Crystal record: ZnY2Sc (P4/mmm)

ZnY2Sc was modelled from MgY2Sc (P4/mmm) by replacing Mg by Zn.

Structure relaxed by r2SCAN in our DFT code. Relaxed separately: the hybrid HSE06 (our DFT code).

Computing times, on virtual CPUs of a shared AMD EPYC server
Method | k-points | One run
r2SCAN (our DFT code) | 10×10×4 | 27 s on 1 CPU
r2SCAN (our DFT code, second run) | 10×10×4 | 24 s on 1 CPU
MS-B86bl (VASP) | 10×10×4 | not given
HSE06 (our DFT code) | 8×8×3 | 26 s on 2 CPUs
One run is the wall time to compute the 4-atom cell from scratch, at fixed geometry with those k-points, plus any analysis of its bands, orbitals and charges, which differs between methods.

The plasma energy is the unscreened one, from the bands' slopes on the Fermi surface, which was sampled on a fine grid of its own, and not on the k-mesh. It is not the plasmon's energy, which is shifted by transitions between bands. Among metals that have been measured, Drude fits to optical data mostly come within 10% of such values for simple and noble metals. They are up to about 40% lower for transition metals and their compounds, and lower still for strongly correlated ones. The mean over directions is a root mean square. The product ρλ of resistivity and mean free path follows from the Fermi surface alone, which was sampled on a fine grid of its own, and not on the k-mesh. It assumes one mean free path λ for all electrons, and gives neither ρ nor λ by itself. The smaller it is, the less resistivity a thin film's or wire's surfaces add. As a guide to real films it is rough: among metals that have been measured, fits to resistivity against thickness match it for some, and are larger for most, at times tenfold. The mean over directions is a harmonic one. HSE06 tends to make a metal's bands too wide and its moments too large, so a GGA is often nearer to measurement.

The crystal is tetragonal (P4/mmm). Its primitive cell in fractional coordinates:
a, b, c = 3.521, 3.521, 8.41 Å; α, β, γ = 90°, 90°, 90°
Zn 0.5 0.5 0.5
Sc 0.5 0.5 0
Y 0 0 0.2861
Y 0 0 0.7139

Formation energy (eV/atom): r2SCAN gives −0.157, HSE06 gives −0.145
Volume per atom (Å³): r2SCAN gives 26.07, HSE06 gives 26.45
Drude plasma energy (mean over directions), in eV: r2SCAN gives 2.92
Resistivity times mean free path, ρλ (mean over directions), in 10⁻¹⁶ Ω m²: r2SCAN gives 16.6

It has no band gap in r2SCAN, and the states at the Fermi level are mainly Y d and Sc d. It has none in HSE06 either.

At 0 K, PBEsol in our DFT code finds no imaginary vibration in a supercell of 128 atoms.